Relaxed structures from a DFT study of Zn on Nb's site in LiNbO3 (R3c)

They can include metastable forms and reference structures, such as a clean host or a free molecule. Learned potentials proposed many of the starting structures, and made any amorphous part.

A periodic cell (Li38Nb37O114Zn, charge +3), relaxed in r2SCAN:
190
Lattice="7.7065 10.3818 4.6279 12.8441 -1.4831 -4.6279 -5.1376 11.8649 -4.6279" pbc="T T T"
O 8.639 8.731 -7.775
O 5.906 10.458 -7.606
O 8.636 11.929 -7.641
Zn 7.742 10.307 -7.47
Li 10.366 8.82 -7.01
Li 5.023 8.858 -7.019
Li 7.709 13.485 -7.025
Nb 10.261 5.916 -6.24
Nb 2.541 10.386 -6.23
Nb 10.262 14.834 -6.227
O 8.868 10.345 -5.454
O 4.558 7.558 -5.371
O 11.734 9.065 -5.368
O 9.216 13.451 -5.353
O 6.815 14.487 -5.365
O 12.141 3.033 -5.329
O 9.294 4.575 -5.324
O 6.841 5.753 -5.334
O 11.931 5.771 -5.33
O 9.573 7.521 -5.35
O 1.58 9.014 -5.331
O 6.964 9.233 -5.346
O -0.89 10.205 -5.336
O 4.247 10.204 -5.343
O 1.859 11.912 -5.332
O 12.114 11.941 -5.328
O 4.115 13.435 -5.331
O 11.925 14.658 -5.339
O 9.569 16.361 -5.329
O 11.842 17.9 -5.333
O 7.787 10.076 -4.731
Li 10.273 2.955 -4.619
Li 2.568 7.391 -4.643
Li 12.91 7.395 -4.648
Li -0.024 11.857 -4.64
Li 12.828 16.307 -4.638
Li 7.68 16.375 -4.632
Li 7.792 7.259 -4.51
Li 4.913 11.854 -4.466
Li 10.268 11.966 -4.531
Nb 15.433 17.711 -3.957
Nb 10.212 -0.006 -3.922
Nb 7.697 4.412 -3.906
Nb 12.815 4.471 -3.895
Nb 10.386 8.766 -3.879
Nb 0.011 8.908 -3.893
Nb 5.009 8.917 -3.88
Nb -2.549 13.396 -3.94
Nb 2.517 13.36 -3.915
Nb 12.849 13.362 -3.907
Nb 10.267 17.778 -3.887
Nb 7.789 13.506 -3.836
O 8.536 -0.161 -3.05
O 5.797 1.549 -3.053
O 6.165 7.595 -3.108
O 8.627 8.714 -3.057
O 10.893 10.434 -3.111
O 5.804 10.464 -3.086
O 8.68 11.995 -3.093
O 6.057 13.124 -3.128
O 16.302 13.158 -3.052
O 16.412 16.349 -3.055
O 0.991 16.437 -3.055
O 6.164 16.417 -3.054
O 3.466 17.591 -3.059
O 10.955 1.509 -3.024
O 3.558 3.102 -3.044
O 8.699 3.057 -3.019
O 13.851 3.124 -3.038
O 11.171 4.244 -2.993
O 6.026 4.279 -3.031
O 3.248 6.026 -3.046
O 8.382 5.976 -3.037
O 13.531 6.001 -3.024
O 11.265 7.449 -2.984
O 0.99 7.538 -3.015
O -1.666 8.686 -3.028
O 13.703 8.704 -3.05
O 3.413 8.766 -2.984
O 16.075 10.444 -3.047
O 0.644 10.458 -3.007
O -1.646 12.005 -3.002
O 3.529 12.002 -3.029
O 13.818 11.996 -3.03
O 0.837 13.184 -3.022
O 11.157 13.181 -3.039
O -1.862 14.924 -3.045
O 3.24 14.878 -3.042
O 8.484 14.943 -2.96
O 13.531 14.913 -3.033
O 11.279 16.457 -2.998
O 8.584 17.629 -3.021
O 13.771 17.651 -3.014
O 10.919 19.341 -3.026
Li 7.654 1.476 -2.305
Li -0.01 5.938 -2.296
Li 5.126 5.942 -2.31
Li 15.418 5.921 -2.303
Li 7.696 10.411 -2.289
Li 12.828 10.382 -2.3
Li 5.139 14.824 -2.317
Li 15.424 14.792 -2.3
Li -0.01 14.884 -2.299
Li 7.699 19.3 -2.294
Li 10.249 5.852 -2.232
Li 2.512 10.418 -2.242
Li 10.353 14.857 -2.21
Nb 10.241 2.909 -1.6
Nb -0.026 2.991 -1.591
Nb 5.119 2.978 -1.608
Nb 2.54 7.383 -1.571
Nb 7.689 7.409 -1.606
Nb 12.899 7.413 -1.559
Nb 17.959 7.392 -1.59
Nb -0.026 11.923 -1.606
Nb 5.132 11.871 -1.611
Nb 10.267 11.873 -1.616
Nb 15.399 11.85 -1.602
Nb 2.574 16.295 -1.614
Nb 12.895 16.322 -1.607
Nb 7.687 16.373 -1.552
Nb 5.146 20.742 -1.591
O 1.675 2.805 -0.751
O 6.994 8.961 -0.751
O 9.272 10.493 -0.76
O 6.82 11.705 -0.753
O 11.933 11.672 -0.752
O 4.471 13.42 -0.752
O 1.86 17.837 -0.764
O 4.147 19.334 -0.813
O 1.874 0.047 -0.724
O 4.141 1.603 -0.733
O 6.802 2.782 -0.729
O 4.44 4.512 -0.722
O 9.625 4.47 -0.716
O 1.553 6.038 -0.708
O 6.696 6.058 -0.744
O 11.858 6.055 -0.721
O 4.237 7.231 -0.73
O 9.362 7.224 -0.726
O 14.554 7.245 -0.702
O 1.885 8.957 -0.715
O 12.156 8.953 -0.736
O 17.277 8.954 -0.74
O 4.138 10.526 -0.717
O 14.409 10.497 -0.724
O 19.553 10.503 -0.716
O 1.622 11.684 -0.71
O 17.08 11.693 -0.737
O 9.6 13.413 -0.722
O 14.733 13.414 -0.727
O 1.554 14.949 -0.728
O 6.721 14.964 -0.725
O 11.855 15.005 -0.717
O 4.246 16.13 -0.732
O 9.374 16.163 -0.698
O 6.993 17.89 -0.702
O 1.665 20.582 -0.727
Li 2.546 4.456 0.024
Li 7.701 4.455 0.011
Li 5.118 8.884 0.022
Li 10.281 8.9 0.016
Li 15.406 8.904 0.032
Li 2.568 13.349 0.017
Li 12.827 13.348 0.006
Li 7.698 13.365 0.03
Li 5.135 17.794 0.014
Nb 7.697 10.382 0.65
Nb 5.119 5.93 0.72
Nb 10.286 5.926 0.719
Nb 2.556 10.374 0.721
Nb 12.828 10.38 0.717
Nb 5.13 14.835 0.712
Nb 10.266 14.848 0.722
O 3.454 5.762 1.621
O 5.804 7.478 1.58
O 10.956 7.476 1.575
O 3.557 9.022 1.589
O 13.812 9.018 1.611
O 8.669 9.058 1.619
O 6.069 10.204 1.631
O 11.152 10.194 1.579
O 8.356 11.883 1.629
O 6.132 13.472 1.581
O 8.592 14.655 1.594
O 5.826 16.363 1.62
Li 7.712 7.402 2.293
Li 5.125 11.863 2.307
Li 10.261 11.862 2.305
Li 7.696 10.38 3.487

A periodic cell (Li38Nb37O114Zn, charge -2, atomic moments summing to 0.8 μB), relaxed in r2SCAN:
190
Lattice="7.7065 10.3818 4.6279 12.8441 -1.4831 -4.6279 -5.1376 11.8649 -4.6279" pbc="T T T"
Li 7.719 10.39 -9.102
O 8.405 8.933 -7.677
O 6.1 10.49 -7.689
O 8.625 11.714 -7.701
Li 5.231 8.921 -6.897
Li 10.218 8.983 -6.897
Li 7.724 13.266 -6.929
Zn 7.725 10.341 -6.3
Nb 10.273 5.943 -6.237
Nb 2.577 10.383 -6.234
Nb 10.28 14.826 -6.239
O 12.167 3.017 -5.368
O 9.282 4.565 -5.366
O 6.803 5.756 -5.364
O 11.944 5.755 -5.36
O 1.559 9.024 -5.368
O 11.881 9.016 -5.358
O -0.896 10.207 -5.361
O 1.881 11.93 -5.363
O 12.164 11.924 -5.371
O 6.996 11.993 -5.376
O 4.155 13.468 -5.373
O 6.82 14.608 -5.363
O 11.963 14.662 -5.362
O 9.592 16.371 -5.365
O 11.853 17.928 -5.364
O 4.417 7.446 -5.343
O 9.588 7.446 -5.33
O 6.63 8.971 -5.32
O 4.21 10.217 -5.321
O 9.442 10.174 -5.316
O 9.308 13.481 -5.336
Li 7.696 7.44 -4.669
Li 10.253 11.843 -4.678
Li 10.291 2.964 -4.621
Li 12.809 7.421 -4.6
Li 2.585 7.459 -4.594
Li 5.142 11.845 -4.623
Li -0.007 11.871 -4.613
Li 7.715 16.298 -4.62
Li 12.845 16.324 -4.607
Nb 12.896 4.456 -3.952
Nb 5.271 8.901 -3.984
Nb 10.2 9.002 -3.983
Nb 10.292 -0.041 -3.898
Nb 7.708 4.458 -3.937
Nb -0.007 8.898 -3.92
Nb 7.709 13.347 -3.901
Nb 12.837 13.345 -3.925
Nb -2.586 13.356 -3.901
Nb 2.579 13.352 -3.931
Nb 10.253 17.829 -3.944
Nb 15.424 17.824 -3.895
O 3.568 3.081 -3.053
O 8.706 3.087 -3.056
O 13.854 3.08 -3.056
O 6.033 4.275 -3.058
O 11.197 4.254 -3.058
O 13.54 5.993 -3.053
O 0.973 7.534 -3.052
O 11.307 7.568 -3.061
O 3.455 8.676 -3.057
O 0.699 10.44 -3.054
O 16.104 10.452 -3.052
O -1.551 11.987 -3.051
O 8.675 11.96 -3.055
O 0.909 13.18 -3.051
O 11.157 13.176 -3.051
O 3.262 14.894 -3.056
O 8.401 14.914 -3.053
O 13.523 14.884 -3.051
O 11.259 16.453 -3.06
O 8.584 -0.18 -3.046
O 5.837 1.545 -3.049
O 10.977 1.523 -3.036
O 3.254 5.956 -3.028
O 8.399 5.983 -3.043
O 6.124 7.507 -2.995
O -1.684 8.733 -3.042
O 8.589 8.717 -3.015
O 13.758 8.748 -3.027
O 5.826 10.457 -3.025
O 10.982 10.455 -3.011
O 3.571 11.992 -3.044
O 13.831 11.985 -3.05
O 6.037 13.194 -3.017
O 16.304 13.181 -3.047
O -1.863 14.907 -3.047
O 0.992 16.425 -3.041
O 6.131 16.432 -3.048
O 16.41 16.423 -3.049
O 3.466 17.617 -3.048
O 8.591 17.633 -3.042
O 13.729 17.615 -3.041
O 10.961 19.346 -3.045
Li 10.301 5.957 -2.359
Li 2.6 10.361 -2.351
Li 7.717 1.48 -2.315
Li 0.027 5.935 -2.295
Li 5.135 5.923 -2.299
Li 15.402 5.952 -2.296
Li 7.699 10.375 -2.291
Li 12.85 10.388 -2.298
Li 0.004 14.826 -2.306
Li 5.133 14.841 -2.298
Li 10.278 14.841 -2.321
Li 15.403 14.84 -2.312
Li 7.703 19.283 -2.293
Nb 2.619 7.481 -1.654
Nb 0.007 2.959 -1.604
Nb 5.147 2.962 -1.609
Nb 10.284 2.966 -1.641
Nb 7.703 7.407 -1.604
Nb 12.776 7.43 -1.648
Nb 17.988 7.421 -1.606
Nb 0.003 11.856 -1.615
Nb 5.141 11.863 -1.603
Nb 10.291 11.86 -1.611
Nb 15.424 11.867 -1.604
Nb 2.565 16.318 -1.601
Nb 7.712 16.32 -1.606
Nb 12.822 16.329 -1.618
Nb 5.132 20.768 -1.602
O 1.572 6.079 -0.759
O 9.579 13.406 -0.751
O 1.893 0.059 -0.728
O 4.165 1.604 -0.749
O 1.696 2.795 -0.748
O 6.83 2.798 -0.74
O 4.465 4.515 -0.736
O 9.607 4.495 -0.737
O 6.734 6.038 -0.71
O 11.847 6.043 -0.737
O 4.254 7.238 -0.718
O 9.389 7.234 -0.731
O 14.498 7.229 -0.748
O 1.881 8.969 -0.725
O 7.027 8.952 -0.718
O 12.154 8.972 -0.719
O 17.29 8.965 -0.745
O 4.16 10.498 -0.73
O 9.285 10.505 -0.727
O 14.414 10.506 -0.732
O 19.561 10.502 -0.729
O 1.693 11.695 -0.742
O 6.82 11.689 -0.722
O 11.95 11.712 -0.714
O 17.088 11.7 -0.74
O 4.453 13.408 -0.727
O 14.724 13.409 -0.737
O 1.583 14.944 -0.73
O 11.842 14.941 -0.749
O 6.721 14.954 -0.732
O 4.253 16.136 -0.734
O 9.383 16.152 -0.725
O 1.88 17.848 -0.74
O 7.011 17.861 -0.735
O 4.141 19.397 -0.737
O 1.676 20.587 -0.723
Li 7.72 4.441 0.018
Li 2.578 4.473 -0.022
Li 5.142 8.899 0.016
Li 10.273 8.898 0.009
Li 15.398 8.899 -0.007
Li 2.569 13.35 0.011
Li 7.711 13.352 0.014
Li 12.851 13.362 0.011
Li 5.125 17.794 0.012
Nb 5.142 5.931 0.712
Nb 10.279 5.932 0.7
Nb 2.566 10.39 0.702
Nb 7.71 10.383 0.711
Nb 12.847 10.381 0.714
Nb 5.141 14.833 0.709
Nb 10.278 14.824 0.698
O 3.468 5.774 1.586
O 5.833 7.477 1.585
O 10.96 7.474 1.581
O 3.571 9.028 1.577
O 8.699 9.015 1.585
O 13.823 9.017 1.585
O 6.035 10.211 1.586
O 11.164 10.21 1.585
O 8.401 11.918 1.586
O 6.132 13.463 1.581
O 8.596 14.64 1.569
O 5.836 16.367 1.58
Li 7.71 7.407 2.344
Li 5.135 11.873 2.342
Li 10.289 11.871 2.343

A periodic cell (Li38Nb37O114Zn, atomic moments summing to 0.8 μB), relaxed in r2SCAN:
190
Lattice="7.7065 10.3818 4.6279 12.8441 -1.4831 -4.6279 -5.1376 11.8649 -4.6279" pbc="T T T"
O 8.494 8.861 -7.778
O 5.963 10.411 -7.779
O 8.528 11.687 -7.719
Li 10.305 8.838 -7.065
Li 7.731 13.37 -7.067
Li 5.087 8.851 -6.925
Zn 7.488 10.057 -6.651
Nb 10.252 5.948 -6.249
Nb 2.546 10.386 -6.241
Nb 10.291 14.84 -6.242
O 12.15 3.024 -5.369
O 9.279 4.588 -5.357
O 4.377 7.425 -5.36
O 9.56 7.558 -5.4
O 6.584 8.889 -5.36
O 1.535 9.021 -5.367
O 11.693 9.096 -5.367
O -0.921 10.205 -5.354
O 1.841 11.912 -5.35
O 12.129 11.952 -5.358
O 4.119 13.436 -5.362
O 6.825 14.463 -5.389
O 11.962 14.664 -5.359
O 9.577 16.385 -5.369
O 11.837 17.91 -5.359
O 6.807 5.747 -5.34
O 11.907 5.793 -5.34
O 4.19 10.216 -5.342
O 9.3 13.512 -5.298
O 8.88 10.807 -5.156
O 7.692 11.449 -5.111
Li 7.691 7.436 -4.663
Li 12.871 7.415 -4.651
Li 10.276 2.975 -4.639
Li 2.567 7.449 -4.597
Li -0.064 11.866 -4.625
Li 7.693 16.308 -4.643
Li 12.844 16.318 -4.615
Li 4.93 11.833 -4.479
Li 10.351 12.001 -4.495
Nb 12.875 4.459 -3.957
Nb 5.251 8.869 -4.007
Nb 10.222 -0.032 -3.948
Nb 7.696 4.44 -3.918
Nb 10.295 8.786 -3.863
Nb 0.002 8.897 -3.924
Nb -2.667 13.344 -3.897
Nb 2.519 13.351 -3.935
Nb 7.776 13.421 -3.855
Nb 12.862 13.358 -3.912
Nb 10.279 17.771 -3.907
Nb 15.402 17.757 -3.947
O 8.537 -0.178 -3.06
O 8.71 3.063 -3.055
O 13.847 3.099 -3.055
O 0.967 7.528 -3.058
O -1.692 8.694 -3.065
O 3.441 8.664 -3.073
O 8.563 8.731 -3.081
O 13.687 8.704 -3.067
O 5.794 10.442 -3.059
O 10.891 10.429 -3.085
O 16.076 10.438 -3.076
O 13.829 11.972 -3.05
O 6.041 13.108 -3.13
O 16.303 13.16 -3.066
O 3.244 14.874 -3.06
O 6.156 16.406 -3.063
O 16.394 16.393 -3.057
O 3.468 17.584 -3.065
O 5.808 1.529 -3.044
O 10.965 1.475 -3.035
O 3.56 3.073 -3.036
O 11.2 4.219 -3.042
O 6.034 4.259 -3.043
O 3.255 5.952 -3.012
O 8.406 5.969 -3.04
O 13.516 6.007 -3.048
O 6.116 7.492 -3.004
O 11.222 7.467 -2.998
O 0.641 10.436 -3.023
O -1.632 11.981 -3.033
O 3.528 11.993 -3.048
O 0.846 13.177 -3.042
O 11.186 13.16 -3.03
O -1.924 14.884 -3.031
O 8.45 14.926 -3.002
O 13.544 14.886 -3.036
O 0.985 16.413 -3.047
O 11.269 16.408 -3.046
O 8.599 17.619 -3.027
O 13.727 17.598 -3.048
O 10.935 19.319 -3.029
O 8.696 12.064 -2.9
Li 2.567 10.35 -2.354
Li 7.677 1.481 -2.319
Li 10.271 5.838 -2.264
Li 0.019 5.935 -2.3
Li 5.131 5.908 -2.297
Li 15.414 5.918 -2.314
Li 7.694 10.388 -2.314
Li 12.819 10.374 -2.317
Li -0.035 14.843 -2.312
Li 5.141 14.805 -2.329
Li 15.417 14.814 -2.297
Li 7.699 19.288 -2.307
Li 10.323 14.821 -2.25
Nb 2.621 7.472 -1.663
Nb 5.103 2.94 -1.599
Nb 10.269 2.905 -1.643
Nb -0.026 2.959 -1.618
Nb 7.691 7.397 -1.617
Nb 12.883 7.4 -1.578
Nb 17.966 7.408 -1.615
Nb 5.134 11.844 -1.615
Nb 10.272 11.846 -1.573
Nb 15.399 11.847 -1.615
Nb -0.046 11.902 -1.621
Nb 2.569 16.289 -1.619
Nb 7.703 16.346 -1.578
Nb 12.841 16.313 -1.592
Nb 5.116 20.749 -1.611
O 1.545 6.094 -0.762
O 1.871 8.977 -0.755
O 17.244 8.96 -0.791
O 19.528 10.494 -0.759
O 17.082 11.696 -0.758
O 4.471 13.412 -0.768
O 1.871 17.832 -0.766
O 4.132 19.357 -0.781
O 1.87 0.051 -0.749
O 4.127 1.599 -0.725
O 1.655 2.787 -0.743
O 6.806 2.778 -0.739
O 4.45 4.501 -0.732
O 9.643 4.456 -0.738
O 6.727 6.034 -0.717
O 11.872 6.033 -0.728
O 4.244 7.232 -0.72
O 9.382 7.199 -0.739
O 14.537 7.25 -0.71
O 7.026 8.947 -0.742
O 12.144 8.943 -0.748
O 4.126 10.505 -0.737
O 9.296 10.474 -0.708
O 14.417 10.485 -0.737
O 1.612 11.683 -0.727
O 6.806 11.673 -0.737
O 11.979 11.672 -0.746
O 9.607 13.392 -0.696
O 14.734 13.401 -0.737
O 1.581 14.93 -0.735
O 11.846 14.937 -0.73
O 6.722 14.951 -0.74
O 4.25 16.133 -0.74
O 9.372 16.145 -0.697
O 6.986 17.863 -0.728
O 1.655 20.571 -0.745
Li 7.722 4.429 -0.006
Li 2.547 4.469 -0.03
Li 5.135 8.893 0.001
Li 10.27 8.865 0.017
Li 15.397 8.898 0.026
Li 2.576 13.326 0
Li 7.702 13.341 0.011
Li 12.847 13.339 0.008
Li 5.122 17.796 0.01
Nb 5.139 5.918 0.704
Nb 10.285 5.916 0.703
Nb 2.541 10.367 0.695
Nb 7.697 10.366 0.706
Nb 12.828 10.374 0.703
Nb 5.132 14.839 0.699
Nb 10.27 14.823 0.719
O 3.461 5.755 1.584
O 5.812 7.464 1.575
O 10.96 7.458 1.573
O 3.53 9.005 1.566
O 8.682 8.997 1.577
O 13.81 9.001 1.571
O 6.011 10.187 1.562
O 11.152 10.191 1.574
O 8.377 11.907 1.58
O 6.123 13.464 1.561
O 8.591 14.641 1.581
O 5.816 16.366 1.604
Li 7.704 7.388 2.305
Li 10.26 11.849 2.34
Li 5.12 11.854 2.297
Li 7.69 10.384 4.573

A periodic cell (Li38Nb37O114Zn, charge +2, atomic moments summing to 0.9 μB), relaxed in r2SCAN:
190
Lattice="7.7065 10.3818 4.6279 12.8441 -1.4831 -4.6279 -5.1376 11.8649 -4.6279" pbc="T T T"
O 5.795 10.396 -7.761
O 8.582 8.8 -7.684
O 8.655 11.853 -7.608
Zn 7.589 10.342 -7.375
Li 10.379 8.823 -7.051
Li 5.005 8.855 -6.99
Li 7.717 13.424 -7.006
Nb 10.266 5.936 -6.247
Nb 2.536 10.401 -6.244
Nb 10.275 14.833 -6.242
O 12.139 3.037 -5.35
O 9.286 4.583 -5.353
O 9.591 7.538 -5.371
O 4.55 7.554 -5.384
O 1.567 9.015 -5.353
O 11.699 9.094 -5.382
O 4.109 13.433 -5.351
O 9.27 13.463 -5.352
O 6.814 14.499 -5.389
O 11.945 14.673 -5.351
O 9.578 16.366 -5.351
O 6.844 5.777 -5.345
O 11.934 5.771 -5.343
O 6.958 9.326 -5.336
O -0.893 10.208 -5.345
O 4.216 10.197 -5.349
O 7.018 11.586 -5.266
O 1.844 11.915 -5.34
O 12.131 11.961 -5.35
O 11.842 17.908 -5.348
O 7.604 10.432 -4.843
Li 2.554 7.393 -4.663
Li 10.262 2.976 -4.646
Li 7.755 7.419 -4.574
Li 12.887 7.403 -4.648
Li -0.039 11.871 -4.624
Li 7.686 16.32 -4.636
Li 12.847 16.335 -4.639
Li 4.999 11.838 -4.543
Li 10.356 12.053 -4.481
Nb 10.172 0.011 -3.964
Nb 7.698 4.44 -3.921
Nb 12.823 4.455 -3.908
Nb 10.348 8.744 -3.854
Nb 0.023 8.901 -3.914
Nb 5.011 8.907 -3.878
Nb -2.581 13.385 -3.93
Nb 2.528 13.358 -3.919
Nb 7.745 13.428 -3.882
Nb 12.866 13.383 -3.928
Nb 10.265 17.776 -3.906
Nb 15.44 17.77 -3.942
O 8.497 -0.147 -3.07
O 5.793 1.549 -3.065
O 3.563 3.102 -3.057
O 3.246 6.015 -3.054
O 6.136 7.579 -3.099
O -1.664 8.682 -3.055
O 8.606 8.717 -3.084
O 13.687 8.693 -3.064
O 10.888 10.438 -3.147
O 16.055 10.446 -3.067
O 8.714 11.995 -3.075
O 13.819 11.995 -3.055
O 6.039 13.146 -3.081
O 16.29 13.167 -3.062
O -1.866 14.921 -3.06
O 0.993 16.444 -3.06
O 6.142 16.415 -3.053
O 16.411 16.389 -3.062
O 3.459 17.601 -3.059
O 10.952 1.488 -3.035
O 8.7 3.067 -3.047
O 13.84 3.105 -3.04
O 11.169 4.236 -3.019
O 6.034 4.279 -3.043
O 8.392 5.982 -3.042
O 13.528 5.986 -3.033
O 11.255 7.419 -2.984
O 0.985 7.522 -3.033
O 3.394 8.756 -3.004
O 0.645 10.437 -3.008
O 5.77 10.441 -3.039
O -1.607 11.996 -3.046
O 3.53 11.998 -3.036
O 0.85 13.184 -3.03
O 11.185 13.188 -3.044
O 3.237 14.881 -3.048
O 8.431 14.906 -3.01
O 13.552 14.921 -3.041
O 11.284 16.453 -3.02
O 8.585 17.612 -3.036
O 13.767 17.654 -3.029
O 10.901 19.341 -3.04
Li 7.646 1.491 -2.313
Li -0.022 5.932 -2.307
Li 5.131 5.944 -2.313
Li 15.413 5.915 -2.313
Li 2.508 10.418 -2.254
Li 7.703 10.379 -2.332
Li 12.817 10.376 -2.331
Li 5.13 14.824 -2.31
Li 15.44 14.815 -2.31
Li -0.003 14.873 -2.319
Li 10.318 14.857 -2.262
Li 7.704 19.277 -2.307
Li 10.252 5.84 -2.237
Nb 10.239 2.905 -1.623
Nb -0.022 2.99 -1.605
Nb 5.116 2.974 -1.61
Nb 2.535 7.38 -1.58
Nb 7.699 7.41 -1.623
Nb 12.888 7.397 -1.566
Nb 17.944 7.41 -1.605
Nb -0.045 11.919 -1.617
Nb 5.119 11.871 -1.607
Nb 10.268 11.864 -1.621
Nb 15.375 11.863 -1.623
Nb 2.573 16.319 -1.617
Nb 7.683 16.343 -1.581
Nb 12.893 16.321 -1.615
Nb 5.154 20.751 -1.606
O 6.697 6.062 -0.753
O 7.005 8.962 -0.76
O 17.229 8.979 -0.816
O 9.285 10.49 -0.752
O 11.947 11.665 -0.771
O 17.065 11.71 -0.77
O 1.874 17.849 -0.752
O 4.145 19.372 -0.779
O 1.883 0.058 -0.739
O 4.14 1.611 -0.744
O 1.667 2.799 -0.748
O 6.804 2.781 -0.742
O 4.441 4.513 -0.734
O 9.622 4.464 -0.726
O 1.558 6.026 -0.717
O 11.865 6.038 -0.713
O 4.231 7.239 -0.741
O 9.369 7.22 -0.729
O 14.549 7.243 -0.718
O 1.868 8.945 -0.726
O 12.15 8.941 -0.746
O 4.118 10.521 -0.718
O 14.4 10.497 -0.742
O 19.538 10.513 -0.739
O 1.609 11.671 -0.723
O 6.81 11.706 -0.747
O 4.447 13.42 -0.745
O 9.6 13.401 -0.729
O 14.722 13.421 -0.741
O 1.563 14.957 -0.74
O 6.708 14.957 -0.73
O 11.864 14.999 -0.724
O 4.243 16.139 -0.736
O 9.375 16.142 -0.727
O 7.002 17.868 -0.724
O 1.658 20.589 -0.741
Li 2.56 4.444 0.017
Li 7.698 4.449 -0.002
Li 5.116 8.888 0.009
Li 10.278 8.89 0.017
Li 15.389 8.898 0.011
Li 2.557 13.343 -0.005
Li 12.831 13.347 0.003
Li 7.691 13.364 0.017
Li 5.137 17.801 0.011
Nb 7.694 10.381 0.645
Nb 5.126 5.935 0.704
Nb 10.278 5.922 0.709
Nb 2.544 10.373 0.71
Nb 12.829 10.381 0.7
Nb 5.121 14.838 0.706
Nb 10.266 14.843 0.707
O 3.455 5.763 1.592
O 5.8 7.482 1.571
O 10.953 7.47 1.576
O 3.542 9.011 1.571
O 13.797 9.013 1.592
O 8.667 9.055 1.614
O 6.057 10.204 1.607
O 11.15 10.198 1.568
O 8.356 11.887 1.62
O 6.123 13.478 1.575
O 8.594 14.653 1.582
O 5.813 16.366 1.608
Li 7.692 7.418 2.303
Li 5.113 11.864 2.288
Li 10.264 11.864 2.314
Li 7.697 10.389 3.535
